Relaxed structures: Fe2PtNi

Films of Fe2PtNi with (110) faces were cut to different thicknesses. Each has the bulk's composition, and bare surfaces. Indices refer to the conventional cell of the ordered crystal (Pmmm). On the tetragonal axes of the simpler crystal in which Ni and Pt aren't told apart, (110) is of the type {101}. The in-plane lattice was held at the bulk's, and all atoms relaxed.

The (110) surface of Fe2PtNi (Pmmm), 4.2 Å film, spin-polarized, relaxed in PBEsol (Quantum ESPRESSO):
8
Lattice="5.1551 0 0 0 4.4582 0 0 0 15.1163" pbc="T T F"
Pt 2.578 0.89 6.526
Fe 1.217 3.089 6.46
Fe 3.938 3.089 6.46
Ni 0 0.861 6.634
Ni 0 3.477 8.482
Pt 2.578 3.448 8.591
Fe 1.217 1.249 8.657
Fe 3.938 1.249 8.657

The (110) surface of Fe2PtNi (Pmmm), 6.3 Å film, spin-polarized, relaxed in PBEsol (Quantum ESPRESSO):
12
Lattice="5.1551 0 0 0 4.4582 0 0 0 17.2325" pbc="T T F"
Pt 2.578 0.755 6.473
Fe 1.223 2.934 6.55
Fe 3.932 2.934 6.55
Ni 0 0.709 6.604
Fe 1.224 1.406 8.616
Fe 3.931 1.406 8.616
Ni 0 3.635 8.616
Pt 2.578 3.635 8.616
Ni 0 2.103 10.629
Fe 1.223 4.337 10.683
Fe 3.932 4.337 10.683
Pt 2.578 2.057 10.76
